Tetragonal TaCoIr2 from first principles

TaCoIr2 was derived from CrFeIr2 (I-4m2) by replacing Cr by Ta, then replacing Fe by Co.

We optimised the atoms and lattice with plane-wave r2SCAN in our DFT code, keeping the symmetry. We then ran PBEsol+SOC (VASP) on the result. For comparison we relaxed it with the hybrid HSE06 (our DFT code) and PBEsol (our DFT code).

Computing times, on virtual CPUs of a shared AMD EPYC server
Method | k-points | One run
r2SCAN (our DFT code) | 13×13×13 | 67 s on 1 CPU
PBEsol (our DFT code) | 13×13×13 | 42 s on 1 CPU
PBEsol+SOC (VASP) | 13×13×13 | not given
r2SCAN+rVV10 (VASP) | 13×13×13 | not given
MS-B86bl (VASP) | 13×13×13 | not given
HSE06 (our DFT code) | 11×11×11 | 1.9 min on 8 CPUs
HSE12s (our DFT code) | 11×11×11 | 59 s on 8 CPUs
PBEsol+DMFT (w2dynamics) | 16×16×16 | not given
One run is the wall time to compute the 4-atom cell from scratch, at fixed geometry with those k-points, plus any analysis of its bands, orbitals and charges, which differs between methods. DMFT's k-points and times are for primitive cells, which can have fewer atoms, and one run covers its bands and all the iterations of its loop.

The properties listed below are for a state with no moment on Co. The Fermi velocity is from interpolated bands, which at times puts it 10 to 20% too low. HSE06 tends to make a metal's bands too wide and its moments too large, so a GGA is often nearer to measurement. The density of states is a broadened average over interpolated bands, and can be 20% or more from the value at the Fermi level itself.

The crystal is tetragonal, I-4m2 (No. 119), with a = 3.802 Å, c = 7.740 Å. Its sites are Ta 2a (0, 0, 0); Co 2d (1/2, 0, 1/4); Ir 2b (0, 0, 1/2), 2c (0, 1/2, 1/4).

Property | Method and value
Formation energy (eV/atom) | r2SCAN gives −0.374, HSE06 gives −0.307, PBEsol gives −0.410
Volume per atom (Å³) | r2SCAN gives 13.98, HSE06 gives 13.85, PBEsol gives 13.82
Bulk modulus (GPa) | PBEsol gives 319
Density of states at E_F (states/eV per atom) | r2SCAN gives 0.82, HSE06 gives 0.52, PBEsol gives 0.91, PBEsol+SOC gives 0.91
Shear modulus (GPa) | PBEsol gives 162
Debye temperature from elasticity (K) | PBEsol gives 407
Highest phonon at Γ (cm⁻¹) | r2SCAN gives 197, HSE06 gives 204, PBEsol gives 198
Mean Fermi velocity (10⁵ m/s) | r2SCAN gives 2.8, HSE06 gives 3.6, PBEsol gives 2.7

It has no band gap in r2SCAN, and the states at the Fermi level are mainly Ir d and Co d. It has none in HSE06 or HSE12s either. Dynamical mean-field theory (PBEsol+DMFT in w2dynamics; U = 7.3 eV and J = 0.88 eV on Co d) describes the paramagnet at 600 K. Such results depend on U and J. The paramagnet is a Fermi liquid. It has a mass enhancement of 1.2 and no large unscreened d moment.

At 0 K, r2SCAN finds no imaginary vibration at the zone centre.